Relaxed structures: Zr3Ti2Ag

Films of Zr3Ti2Ag with (110) faces were cut to different thicknesses. Each has the bulk's composition, and bare surfaces. The in-plane lattice was held at the bulk's, and all atoms relaxed.

Zr3Ti2Ag (P4/mmm), relaxed in r2SCAN+SOC:
{"group": "P4/mmm", "cell": {"a": 3.1, "c": 12.608}, "sites": [["Ag", "1d", 0.5, 0.5, 0.5], ["Ti", "2h", 0.5, 0.5, 0.1701], ["Zr", "1a", 0, 0, 0], ["Zr", "2g", 0, 0, 0.3312]]}

The (110) surface of Zr3Ti2Ag (P4/mmm), 4.3 Å film, relaxed in r2SCAN:
12
Lattice="12.6139 0 0 0 4.3826 0 0 0 15.1639" pbc="T T F"
Zr 0 2.191 6.531
Zr 4.156 2.191 6.5
Zr 8.458 2.191 6.5
Ag 6.307 0 6.716
Ti 2.108 0 6.757
Ti 10.506 0 6.757
Ti 2.108 2.191 8.407
Ag 6.307 2.191 8.448
Ti 10.506 2.191 8.407
Zr 0 0 8.633
Zr 4.156 0 8.664
Zr 8.458 0 8.664

The (110) surface of Zr3Ti2Ag (P4/mmm), 4.3 Å film, relaxed in PBEsol:
12
Lattice="12.4523 0 0 0 4.3279 0 0 0 15.1639" pbc="T T F"
Zr 0 2.164 6.536
Zr 4.101 2.164 6.503
Zr 8.351 2.164 6.503
Ag 6.226 0 6.715
Ti 2.081 0 6.756
Ti 10.372 0 6.756
Ti 2.081 2.164 8.408
Ag 6.226 2.164 8.449
Ti 10.372 2.164 8.408
Zr 0 0 8.628
Zr 4.101 0 8.661
Zr 8.351 0 8.661

The (110) surface of Zr3Ti2Ag (P4/mmm), 4.3 Å film, relaxed in r2SCAN+SOC:
12
Lattice="12.6074 0 0 0 4.3836 0 0 0 15.1639" pbc="T T F"
Zr 0 2.192 6.531
Zr 4.155 2.192 6.499
Zr 8.452 2.192 6.499
Ag 6.304 0 6.717
Ti 2.108 0 6.756
Ti 10.5 0 6.756
Ti 2.108 2.192 8.408
Ag 6.304 2.192 8.447
Ti 10.5 2.192 8.408
Zr 0 0 8.633
Zr 4.155 0 8.665
Zr 8.452 0 8.665

The (110) surface of Zr3Ti2Ag (P4/mmm), 6.5 Å film, relaxed in r2SCAN:
18
Lattice="12.6139 0 0 0 4.3826 0 0 0 17.3279" pbc="T T F"
Zr 4.152 2.191 6.468
Zr 8.461 2.191 6.468
Ag 6.307 0 6.565
Zr 0 2.191 6.554
Ti 2.126 0 6.771
Ti 10.488 0 6.771
Zr 0 0 8.664
Zr 4.231 0 8.664
Zr 8.383 0 8.664
Ti 2.133 2.191 8.664
Ag 6.307 2.191 8.664
Ti 10.481 2.191 8.664
Ti 2.126 0 10.557
Ti 10.488 0 10.557
Ag 6.307 0 10.763
Zr 0 2.191 10.774
Zr 4.152 2.191 10.86
Zr 8.461 2.191 10.86

The (110) surface of Zr3Ti2Ag (P4/mmm), 6.5 Å film, relaxed in PBEsol:
18
Lattice="12.4523 0 0 0 4.3279 0 0 0 17.3279" pbc="T T F"
Zr 4.095 2.164 6.49
Zr 8.357 2.164 6.49
Ag 6.226 0 6.592
Zr 0 2.164 6.574
Ti 2.098 0 6.78
Ti 10.354 0 6.78
Zr 0 0 8.664
Zr 4.181 0 8.664
Zr 8.272 0 8.664
Ti 2.092 2.164 8.664
Ag 6.226 2.164 8.664
Ti 10.36 2.164 8.664
Ti 2.098 0 10.547
Ti 10.354 0 10.547
Ag 6.226 0 10.736
Zr 0 2.164 10.754
Zr 4.095 2.164 10.838
Zr 8.357 2.164 10.838

The (110) surface of Zr3Ti2Ag (P4/mmm), 6.5 Å film, relaxed in r2SCAN+SOC:
18
Lattice="12.6074 0 0 0 4.3836 0 0 0 17.3279" pbc="T T F"
Zr 4.155 2.192 6.467
Zr 8.453 2.192 6.467
Ag 6.304 0 6.567
Zr 0 2.192 6.555
Ti 2.126 0 6.771
Ti 10.481 0 6.771
Zr 0 0 8.664
Zr 4.231 0 8.664
Zr 8.377 0 8.664
Ti 2.133 2.192 8.664
Ag 6.304 2.192 8.664
Ti 10.474 2.192 8.664
Ti 2.126 0 10.557
Ti 10.481 0 10.557
Ag 6.304 0 10.761
Zr 0 2.192 10.773
Zr 4.155 2.192 10.861
Zr 8.453 2.192 10.861

The (110) surface of Zr3Ti2Ag (P4/mmm), 8.7 Å film, relaxed in r2SCAN+SOC:
24
Lattice="12.6074 0 0 0 4.3836 0 0 0 19.4918" pbc="T T F"
Zr 0 2.192 6.333
Zr 4.232 2.192 6.481
Zr 8.376 2.192 6.481
Ti 2.13 0 6.612
Ti 10.477 0 6.612
Ag 6.304 0 6.696
Ti 2.087 2.192 8.409
Ti 10.52 2.192 8.409
Zr 0 0 8.466
Zr 4.073 0 8.658
Zr 8.534 0 8.658
Ag 6.304 2.192 8.682
Ag 6.304 0 10.81
Zr 4.073 2.192 10.834
Zr 8.534 2.192 10.834
Zr 0 2.192 11.026
Ti 2.087 0 11.083
Ti 10.52 0 11.083
Ag 6.304 2.192 12.796
Ti 2.13 2.192 12.88
Ti 10.477 2.192 12.88
Zr 4.232 0 13.011
Zr 8.376 0 13.011
Zr 0 0 13.159

The (110) surface of Zr3Ti2Ag (P4/mmm), 10.8 Å film, relaxed in r2SCAN:
30
Lattice="12.6139 0 0 0 4.3826 0 0 0 21.6558" pbc="T T F"
Zr 4.128 2.191 6.419
Zr 8.486 2.191 6.419
Ag 6.307 0 6.543
Zr 0 2.191 6.52
Ti 2.092 0 6.73
Ti 10.522 0 6.73
Ag 6.307 2.191 8.54
Zr 0 0 8.644
Zr 4.187 0 8.61
Zr 8.426 0 8.61
Ti 2.145 2.191 8.571
Ti 10.469 2.191 8.571
Ti 2.2 0 10.828
Ag 6.307 0 10.828
Ti 10.414 0 10.828
Zr 0 2.191 10.828
Zr 4.199 2.191 10.828
Zr 8.415 2.191 10.828
Zr 0 0 13.012
Zr 4.187 0 13.046
Zr 8.426 0 13.046
Ti 2.145 2.191 13.085
Ag 6.307 2.191 13.116
Ti 10.469 2.191 13.085
Ti 2.092 0 14.926
Ti 10.522 0 14.926
Ag 6.307 0 15.113
Zr 0 2.191 15.135
Zr 4.128 2.191 15.236
Zr 8.486 2.191 15.236

The (110) surface of Zr3Ti2Ag (P4/mmm), 10.8 Å film, relaxed in PBEsol:
30
Lattice="12.4523 0 0 0 4.3279 0 0 0 21.6558" pbc="T T F"
Zr 0 2.164 6.539
Zr 4.096 2.164 6.491
Zr 8.356 2.164 6.491
Ag 6.226 0 6.621
Ti 2.075 0 6.763
Ti 10.377 0 6.763
Ti 2.085 2.164 8.598
Ag 6.226 2.164 8.618
Ti 10.367 2.164 8.598
Zr 0 0 8.661
Zr 4.123 0 8.651
Zr 8.33 0 8.651
Ti 2.123 0 10.828
Ag 6.226 0 10.828
Ti 10.33 0 10.828
Zr 0 2.164 10.828
Zr 4.116 2.164 10.828
Zr 8.337 2.164 10.828
Zr 0 0 12.995
Zr 4.123 0 13.005
Zr 8.33 0 13.005
Ag 6.226 2.164 13.038
Ti 2.085 2.164 13.058
Ti 10.367 2.164 13.058
Ti 2.075 0 14.893
Ti 10.377 0 14.893
Ag 6.226 0 15.035
Zr 0 2.164 15.117
Zr 4.096 2.164 15.165
Zr 8.356 2.164 15.165

The (110) surface of Zr3Ti2Ag (P4/mmm), 10.8 Å film, relaxed in r2SCAN+SOC:
30
Lattice="12.6074 0 0 0 4.3836 0 0 0 21.6558" pbc="T T F"
Zr 4.128 2.192 6.419
Zr 8.479 2.192 6.419
Ag 6.304 0 6.547
Zr 0 2.192 6.517
Ti 2.092 0 6.73
Ti 10.516 0 6.73
Ag 6.304 2.192 8.54
Zr 0 0 8.644
Zr 4.187 0 8.612
Zr 8.42 0 8.612
Ti 2.144 2.192 8.571
Ti 10.463 2.192 8.571
Ti 2.196 0 10.828
Ag 6.304 0 10.828
Ti 10.411 0 10.828
Zr 0 2.192 10.828
Zr 4.197 2.192 10.828
Zr 8.41 2.192 10.828
Zr 0 0 13.012
Zr 4.187 0 13.044
Zr 8.42 0 13.044
Ti 2.144 2.192 13.085
Ag 6.304 2.192 13.116
Ti 10.463 2.192 13.085
Ti 2.092 0 14.926
Ti 10.516 0 14.926
Ag 6.304 0 15.109
Zr 0 2.192 15.139
Zr 4.128 2.192 15.237
Zr 8.479 2.192 15.237
